Relaxed structures: Ti3TaSi8

A uniaxial stress strained Ti3TaSi8 along [010]. Positive strain is tensile. Indices refer to the conventional cell of the ordered crystal (Cm). The atoms and the rest of the lattice relaxed, so that the only stress is the imposed one.

Ti3TaSi8 (Cm), +1.2% uniaxial strain along [010], relaxed in PBEsol:
{"group": "Cm", "cell": {"a": 7.005, "b": 7.241, "c": 6.924, "beta": 104.64}, "sites": [["Si", "2a", 0.0007, 0, 0.4945], ["Si", "2a", 0.154, 0.5, 0.1256], ["Si", "2a", 0.1582, 0, 0.1229], ["Si", "2a", 0.4966, 0, 0.4944], ["Si", "4b", 0.0966, 0.2504, 0.8865], ["Si", "4b", 0.2495, 0.2485, 0.4979], ["Ta", "2a", 0.3228, 0.5, 0.7906], ["Ti", "2a", 0.3231, 0, 0.7926], ["Ti", "4b", 0.4263, 0.2514, 0.2054]]}

Ti3TaSi8 (Cm), +2.4% uniaxial strain along [010], relaxed in PBEsol:
{"group": "Cm", "cell": {"a": 6.979, "b": 7.327, "c": 6.905, "beta": 104.63}, "sites": [["Si", "2a", 0.0006, 0, 0.4938], ["Si", "2a", 0.1538, 0.5, 0.1251], ["Si", "2a", 0.1582, 0, 0.1223], ["Si", "2a", 0.4963, 0, 0.4937], ["Si", "4b", 0.0966, 0.2504, 0.8866], ["Si", "4b", 0.2497, 0.2485, 0.4987], ["Ta", "2a", 0.3229, 0.5, 0.791], ["Ti", "2a", 0.3232, 0, 0.793], ["Ti", "4b", 0.4262, 0.2514, 0.2052]]}

Ti3TaSi8 (Cm), +3.6% uniaxial strain along [010], relaxed in PBEsol:
{"group": "Cm", "cell": {"a": 6.953, "b": 7.413, "c": 6.888, "beta": 104.62}, "sites": [["Si", "2a", 0.0006, 0, 0.4932], ["Si", "2a", 0.1535, 0.5, 0.1245], ["Si", "2a", 0.1581, 0, 0.1217], ["Si", "2a", 0.496, 0, 0.493], ["Si", "4b", 0.0966, 0.2504, 0.8868], ["Si", "4b", 0.2499, 0.2485, 0.4996], ["Ta", "2a", 0.3229, 0.5, 0.7915], ["Ti", "2a", 0.3234, 0, 0.7935], ["Ti", "4b", 0.4262, 0.2515, 0.2048]]}

Ti3TaSi8 (Cm), +3.6% uniaxial strain along [010], other dimensions held, relaxed in PBEsol:
{"group": "Cm", "cell": {"a": 7.033, "b": 7.413, "c": 6.942, "beta": 104.66}, "sites": [["Si", "2a", 0.0008, 0, 0.4943], ["Si", "2a", 0.1535, 0.5, 0.1239], ["Si", "2a", 0.1578, 0, 0.1211], ["Si", "2a", 0.4964, 0, 0.4941], ["Si", "4b", 0.0967, 0.2504, 0.8869], ["Si", "4b", 0.2497, 0.2486, 0.499], ["Ta", "2a", 0.3228, 0.5, 0.7909], ["Ti", "2a", 0.3233, 0, 0.7931], ["Ti", "4b", 0.4263, 0.2515, 0.2054]]}
